Computed properties of NbW2V4P7 (P3m1)

NbW2V4P7 was built from NbW2Mo4P7 (P3m1; itself made from MoP by substitution) by replacing Mo by V.

How was it computed?
Structure relaxed by PBEsol in the program VASP. Relaxed separately: the machine-learned potential PET-OMat-S.

Computing times, on virtual CPUs of a shared server
Method | k-points | One run
PBEsol (VASP) | 11×11×2 | 89 s on 12 CPUs
TPSS (VASP) | 11×11×2 | 7.4 min on 16 CPUs
PET-OMat-S | n/a | under 1 s on 1 CPU
One run is the wall time to compute the 14-atom cell from scratch, at fixed geometry with those k-points, plus any analysis of its bands, orbitals and charges, which differs between methods.

The density of states is a broadened average over interpolated bands, and can be 20% or more from the value at the Fermi level itself. The formation energy's elemental references include orthorhombic P.

What does the calculation predict?
Formation energy (eV/atom): PBEsol gives −0.832, PET-OMat-S gives −0.728
Volume per atom (Å³): PBEsol gives 13.71, PET-OMat-S gives 14.12
Bulk modulus (GPa): PET-OMat-S gives 180
Density of states within 0.4 eV of E_F (states/eV per atom): PBEsol gives 0.41

It has no band gap in PBEsol, and the states at the Fermi level are mainly V d and W d.

What is known of its stability?
At 0 K, PET-OMat-S finds no imaginary vibration in a supercell of 56 atoms.

Where are the atoms?
The crystal is trigonal (P3m1). Its primitive cell in extended XYZ format, in Å:
14
Lattice="-3.1632 0 0 1.5816 -2.7394 0 0 0 22.1506" pbc="T T T"
P -1.582 -0.913 1.586
P -1.582 -0.913 4.621
P -1.582 -0.913 8.078
P -1.582 -0.913 11.134
P -1.582 -0.913 14.184
P -1.582 -0.913 17.446
P -1.582 -0.913 20.476
Nb 0 0 6.351
V 0 0 3.101
V 0 0 9.597
V 0 0 12.671
V 0 0 18.962
W 0 0 22.105
W 0 0 15.817